Relaxed structures: Si5C3

One point defect at a time was put into Si5C3: Si vacancy (next to 4 Si); C-on-Si antisite (next to 4 Si); Si-on-C antisite. The perfect cell has 32 atoms. Its lattice was held, and the atoms relaxed.

Si5C3 (P-43m), relaxed in r2SCAN (VASP):
{"group": "P-43m", "cell": {"a": 4.645}, "sites": [["C", "3d", 0, 0, 0.5], ["Si", "1b", 0.5, 0.5, 0.5], ["Si", "4e", 0.2299, 0.2299, 0.2299]]}

A neutral Si vacancy (next to 4 Si) in Si5C3 (P-43m), 32-atom cell, relaxed in r2SCAN (VASP):
{"group": "I-43m", "cell": {"a": 9.29}, "sites": [["C", "24g", 0.0016, 0.2459, 0.2459], ["Si", "6b", 0, 0, 0.5], ["Si", "8c", 0.1279, 0.1279, 0.8721], ["Si", "24g", 0.1369, 0.362, 0.638]]}

A neutral Si vacancy (next to 4 Si) in Si5C3 (P-43m), 32-atom cell, relaxed in PBEsol (GPAW):
{"group": "I-43m", "cell": {"a": 9.287}, "sites": [["C", "24g", 0.0016, 0.2454, 0.2454], ["Si", "6b", 0, 0, 0.5], ["Si", "8c", 0.1265, 0.1265, 0.8735], ["Si", "24g", 0.1368, 0.3615, 0.6385]]}

A neutral C-on-Si antisite (next to 4 Si) in Si5C3 (P-43m), 32-atom cell, relaxed in r2SCAN (VASP):
{"group": "I-43m", "cell": {"a": 9.29}, "sites": [["C", "2a", 0, 0, 0], ["C", "24g", 0.0008, 0.2446, 0.2446], ["Si", "6b", 0, 0, 0.5], ["Si", "8c", 0.1195, 0.1195, 0.8805], ["Si", "24g", 0.1357, 0.3627, 0.6373]]}

A neutral C-on-Si antisite (next to 4 Si) in Si5C3 (P-43m), 32-atom cell, relaxed in PBEsol (GPAW):
{"group": "I-43m", "cell": {"a": 9.287}, "sites": [["C", "2a", 0, 0, 0], ["C", "24g", 0.0006, 0.2444, 0.2444], ["Si", "6b", 0, 0, 0.5], ["Si", "8c", 0.1195, 0.1195, 0.8805], ["Si", "24g", 0.1358, 0.3621, 0.6379]]}

A neutral Si-on-C antisite in Si5C3 (P-43m), 32-atom cell, relaxed in r2SCAN (VASP):
{"group": "I-42m", "cell": {"a": 9.29, "c": 9.29}, "sites": [["C", "2b", 0, 0, 0.5], ["C", "4c", 0, 0.5, 0], ["C", "16j", 0.0006, 0.2566, 0.2605], ["Si", "2a", 0, 0, 0], ["Si", "8i", 0.116, 0.116, 0.6288], ["Si", "8i", 0.1289, 0.1289, 0.1626], ["Si", "8i", 0.2465, 0.2465, 0.999], ["Si", "16j", 0.1092, 0.3843, 0.8675]]}

A neutral Si-on-C antisite in Si5C3 (P-43m), 32-atom cell, relaxed in PBEsol (GPAW):
{"group": "I-42m", "cell": {"a": 9.287, "c": 9.287}, "sites": [["C", "2b", 0, 0, 0.5], ["C", "4c", 0, 0.5, 0], ["C", "16j", 0.0001, 0.2568, 0.7383], ["Si", "2a", 0, 0, 0], ["Si", "8i", 0.1161, 0.1161, 0.6291], ["Si", "8i", 0.1285, 0.1285, 0.1662], ["Si", "8i", 0.2449, 0.2449, 0.9986], ["Si", "16j", 0.1079, 0.3846, 0.8668]]}
